Relaxed structures: W2CoPt

One point defect at a time was put into W2CoPt: Co vacancy; Co-on-W antisite; W-on-Pt antisite. The perfect cell has 36 atoms. Its lattice was held, and the atoms relaxed.

W2CoPt (I4/mmm), relaxed in PBEsol:
{"group": "I4/mmm", "cell": {"a": 3.759, "c": 7.9}, "sites": [["Co", "2a", 0, 0, 0], ["Pt", "2b", 0, 0, 0.5], ["W", "4d", 0, 0.5, 0.25]]}

W2CoPt (I4/mmm), relaxed in r2SCAN+rVV10:
{"group": "I4/mmm", "cell": {"a": 3.753, "c": 7.952}, "sites": [["Co", "2a", 0, 0, 0], ["Pt", "2b", 0, 0, 0.5], ["W", "4d", 0, 0.5, 0.25]]}

A neutral Co vacancy in W2CoPt (I4/mmm), 36-atom cell, relaxed in r2SCAN:
{"group": "I4/mmm", "cell": {"a": 11.29, "c": 7.976}, "sites": [["Co", "8h", 0.1653, 0.1653, 0.5], ["Co", "8i", 0, 0.3322, 0], ["Pt", "2b", 0, 0, 0.5], ["Pt", "8h", 0.1695, 0.1695, 0], ["Pt", "8j", 0, 0.3319, 0.5], ["W", "4d", 0, 0.5, 0.25], ["W", "16k", 0.167, 0.333, 0.25], ["W", "16n", 0, 0.1657, 0.2461]]}

A neutral Co vacancy in W2CoPt (I4/mmm), 36-atom cell, relaxed in PBEsol:
{"group": "I4/mmm", "cell": {"a": 11.277, "c": 7.9}, "sites": [["Co", "8h", 0.1656, 0.1656, 0.5], ["Co", "8i", 0, 0.3321, 0], ["Pt", "2b", 0, 0, 0.5], ["Pt", "8h", 0.1694, 0.1694, 0], ["Pt", "8j", 0, 0.3318, 0.5], ["W", "4d", 0, 0.5, 0.25], ["W", "16k", 0.1669, 0.3331, 0.25], ["W", "16n", 0, 0.1657, 0.2463]]}

A neutral Co vacancy in W2CoPt (I4/mmm), 36-atom cell, relaxed in r2SCAN+rVV10:
{"group": "I4/mmm", "cell": {"a": 11.26, "c": 7.952}, "sites": [["Co", "8h", 0.1654, 0.1654, 0.5], ["Co", "8i", 0, 0.3323, 0], ["Pt", "2b", 0, 0, 0.5], ["Pt", "8h", 0.1694, 0.1694, 0], ["Pt", "8j", 0, 0.3319, 0.5], ["W", "4d", 0, 0.5, 0.25], ["W", "16k", 0.1669, 0.3331, 0.25], ["W", "16n", 0, 0.1657, 0.246]]}

A neutral Co-on-W antisite in W2CoPt (I4/mmm), 36-atom cell, spin-polarized, relaxed in r2SCAN:
{"group": "I-4m2", "cell": {"a": 11.29, "c": 7.976}, "sites": [["Co", "2a", 0, 0, 0], ["Co", "2c", 0, 0.5, 0.25], ["Co", "8h", 0.1671, 0.3329, 0.75], ["Co", "8i", 0, 0.167, 0.2525], ["Pt", "2d", 0, 0.5, 0.75], ["Pt", "8h", 0.1667, 0.3333, 0.25], ["Pt", "8i", 0, 0.164, 0.7541], ["W", "2b", 0, 0, 0.5], ["W", "8g", 0.1643, 0.1643, 0], ["W", "8g", 0.168, 0.168, 0.5], ["W", "8i", 0, 0.3311, 0.5026], ["W", "8i", 0, 0.3343, 0.0007]]}

A neutral Co-on-W antisite in W2CoPt (I4/mmm), 36-atom cell, spin-polarized, relaxed in PBEsol:
{"group": "I-4m2", "cell": {"a": 11.277, "c": 7.9}, "sites": [["Co", "2a", 0, 0, 0], ["Co", "2c", 0, 0.5, 0.25], ["Co", "8h", 0.1673, 0.3327, 0.75], ["Co", "8i", 0, 0.167, 0.2507], ["Pt", "2d", 0, 0.5, 0.75], ["Pt", "8h", 0.1668, 0.3332, 0.25], ["Pt", "8i", 0, 0.1647, 0.7515], ["W", "2b", 0, 0, 0.5], ["W", "8g", 0.1627, 0.1627, 0], ["W", "8g", 0.1688, 0.1688, 0.5], ["W", "8i", 0, 0.3316, 0.5016], ["W", "8i", 0, 0.3339, 0.0003]]}

A neutral Co-on-W antisite in W2CoPt (I4/mmm), 36-atom cell, spin-polarized, relaxed in r2SCAN+rVV10:
{"group": "I-4m2", "cell": {"a": 11.26, "c": 7.952}, "sites": [["Co", "2a", 0, 0, 0], ["Co", "2c", 0, 0.5, 0.25], ["Co", "8h", 0.1671, 0.3329, 0.75], ["Co", "8i", 0, 0.167, 0.2523], ["Pt", "2d", 0, 0.5, 0.75], ["Pt", "8h", 0.1667, 0.3333, 0.25], ["Pt", "8i", 0, 0.1639, 0.7539], ["W", "2b", 0, 0, 0.5], ["W", "8g", 0.1642, 0.1642, 0], ["W", "8g", 0.168, 0.168, 0.5], ["W", "8i", 0, 0.3312, 0.5026], ["W", "8i", 0, 0.3343, 0.0007]]}

A neutral W-on-Pt antisite in W2CoPt (I4/mmm), 36-atom cell, relaxed in r2SCAN:
{"group": "I4/mmm", "cell": {"a": 11.29, "c": 7.976}, "sites": [["Co", "2a", 0, 0, 0], ["Co", "8h", 0.1696, 0.1696, 0.5], ["Co", "8i", 0, 0.3336, 0], ["Pt", "8h", 0.1665, 0.1665, 0], ["Pt", "8j", 0, 0.3337, 0.5], ["W", "2b", 0, 0, 0.5], ["W", "4d", 0, 0.5, 0.25], ["W", "16k", 0.167, 0.333, 0.25], ["W", "16n", 0, 0.1657, 0.2499]]}

A neutral W-on-Pt antisite in W2CoPt (I4/mmm), 36-atom cell, relaxed in PBEsol:
{"group": "I4/mmm", "cell": {"a": 11.277, "c": 7.9}, "sites": [["Co", "2a", 0, 0, 0], ["Co", "8h", 0.1696, 0.1696, 0.5], ["Co", "8i", 0, 0.3338, 0], ["Pt", "8h", 0.1666, 0.1666, 0], ["Pt", "8j", 0, 0.3336, 0.5], ["W", "2b", 0, 0, 0.5], ["W", "4d", 0, 0.5, 0.25], ["W", "16k", 0.167, 0.333, 0.25], ["W", "16n", 0, 0.1658, 0.2501]]}

A neutral W-on-Pt antisite in W2CoPt (I4/mmm), 36-atom cell, relaxed in r2SCAN+rVV10:
{"group": "I4/mmm", "cell": {"a": 11.26, "c": 7.952}, "sites": [["Co", "2a", 0, 0, 0], ["Co", "8h", 0.1696, 0.1696, 0.5], ["Co", "8i", 0, 0.3336, 0], ["Pt", "8h", 0.1665, 0.1665, 0], ["Pt", "8j", 0, 0.3337, 0.5], ["W", "2b", 0, 0, 0.5], ["W", "4d", 0, 0.5, 0.25], ["W", "16k", 0.167, 0.333, 0.25], ["W", "16n", 0, 0.1657, 0.2499]]}
